Tetragonal BaEuSi4As4 from first principles

The starting structure is that of BaGe2P2 (P42mc), with the Ba on one of its sites replaced by Eu, P replaced by As, and Ge replaced by Si.

Method
VASP relaxed the atoms and the lattice in PBE+U, with PBE PAW potentials (Si, As, Ba_sv_GW, Eu), a 520 eV cutoff, Gaussian smearing of 0.1 eV, U = 6 eV on Eu f and 4×4×3 k-points along the computed cell's own vectors. The spins are collinear and spin–orbit coupling is left out, so no moment has an orbital part. An atom's moment is the part within a sphere round it, so the atoms' moments needn't add up to the cell's. In a test, a search of spin orders like the one below ended with antiparallel spins for three in four known antiferromagnets, and with parallel ones for seven in eight ferromagnets.

Computing times, on virtual CPUs of a shared Intel Xeon server
Method | k-points | Work | Runs | Total CPU time
PBE+U (VASP) | 4×4×3 | 1 cell of 20 atoms, relaxed | 8 | 8.1 h
A total includes any relaxation, mostly from another method's geometry, and further runs for band edges, spin states, other properties or references, whose cells and meshes can differ.

The PBE+U formation energy is against the pure elements, each relaxed by the same method, and has no fitted corrections. In a test on known compounds, such values lay typically 0.05 eV per atom from measured enthalpies, and over 0.18 in one case of ten. It doesn't show whether the crystal is stable against other compounds.

Structure
The crystal is tetragonal (P42mc). Its 20-atom cell in POSCAR format:
BaEuSi4As4
1.0
7.6881 0 0
0 7.6881 0
0 0 8.4578
Si As Ba Eu
8 8 2 2
Direct
0.5 0.1619 0.6053
0.8381 0.5 0.1053
0.1619 0.5 0.1053
0.5 0.8381 0.6053
0.5 0.338 0.3724
0.338 0.5 0.8724
0.662 0.5 0.8724
0.5 0.662 0.3724
0.2505 0.2332 0.7573
0.7495 0.7668 0.7573
0.2332 0.7495 0.2573
0.7668 0.2505 0.2573
0.7495 0.2332 0.7573
0.2332 0.2505 0.2573
0.7668 0.7495 0.2573
0.2505 0.7668 0.7573
0 0 0.503
0 0 0.003
0 0.5 0.5248
0.5 0 0.0248

Spin moments in μB, in the same order of atoms:
PBE+U: 0.00 0.00 0.00 0.00 0.00 0.00 0.00 0.00 0.00 0.00 0.00 0.00 0.00 0.00 0.00 0.00 0.00 0.00 6.75 −6.75

Results
Net spin moment of the 20-atom cell: PBE+U gives 0.00 μB
Formation energy: PBE+U gives −0.501 eV/atom
Volume: PBE+U gives 25.00 Å³ per atom

In PBE+U the state given has antiparallel spins that cancel, and no gap or one of under 0.1 eV. Its spins started with sizes of 7 μB on Eu. The crystal was first relaxed from a start with parallel spins, and one other pattern of signs was then tried at that geometry. That lay 2 meV per atom of Eu below the first state, so it was relaxed in its turn and is the one given. The first had parallel spins, with a net moment of 14.01 μB for this cell. So small a difference leaves the true order open. The relaxation kept the symmetry of the atoms and their starting spins. Any distortions of under 0.02 Å were then averaged out.